Triclinic BaLi2GeSSe3 from first principles

BaLi2GeSSe3 was modelled from BaAg2GeSSe3 (P1) by replacing Ag by Li.

Method
Structure relaxed by HSE06 in the program VASP. Also run on that structure: G0W0@r2SCAN (VASP). Relaxed separately: r2SCAN (VASP).

Computing times, on virtual CPUs of a shared Intel Xeon server
Method | k-points | One run
HSE06 (VASP) | 3×3×3 | 5.7 min on 8 CPUs
r2SCAN (VASP) | 5×5×5 | 6.5 min on 2 CPUs
LAK (VASP) | 5×5×5 | 18 min on 1 CPU
G0W0@r2SCAN (VASP) | 2×2×2 | 6.4 min on 16 CPUs
evGW0@r2SCAN (VASP) | 2×2×2 | 9.6 min on 16 CPUs
One run is the wall time to compute the 8-atom cell from scratch, at fixed geometry with those k-points, plus any analysis of its bands, orbitals and charges, which differs between methods. Semilocal runs correct the energies, forces and stresses of HSE06 (VASP) for a coarse k-mesh, and a single run's time leaves them out.

To within 0.02 Å, the relaxed crystal has the higher symmetry Cm. In a test of crystals so near a higher symmetry, about one in twenty had stopped over 1 meV per atom short of its minimum. The G0W0@r2SCAN gap is rough, as its basis and k-mesh aren't fully converged. The formation energy's elemental references include the S8 molecule. The HSE06 k-mesh is coarse, which can put its gap about 0.05 eV off.

Properties
Property | Method and value
Band gap (eV) | HSE06 gives 2.52, G0W0@r2SCAN gives 3.15, r2SCAN gives 1.91
Formation energy (eV/atom) | HSE06 gives −1.323, r2SCAN gives −1.378
Volume per atom (Å³) | HSE06 gives 24.93, r2SCAN gives 24.98
Harmonic-mean electron mass (m_e) | HSE06 gives 0.392, r2SCAN gives 0.414
Harmonic-mean hole mass (m_e) | HSE06 gives 0.78, r2SCAN gives 0.82

In HSE06 the gap is direct. The self-consistent evGW0@r2SCAN in the program VASP gives a band gap of 3.30 eV.

Stability
At 0 K, the machine-learned potential SevenNet-l3i5+D3(BJ) finds no imaginary vibration in a supercell of 64 atoms.

Structure
The crystal is triclinic (P1). Its primitive cell in POSCAR format:
BaLi2GeSSe3
1.0
6.3638 0.1383 0.1161
-1.0494 6.3598 -0.133
-2.7491 -3.1619 4.915
S Ge Se Li Ba
1 1 3 2 1
Direct
0.3252 0.2123 0.4887
0.6682 0.1844 0.4885
0.031 0.5392 0.8774
0.6421 0.1503 0.0997
0.7106 0.828 0.4886
0.9469 0.9473 0.0064
0.429 0.4299 0.9708
0.1831 0.6772 0.4885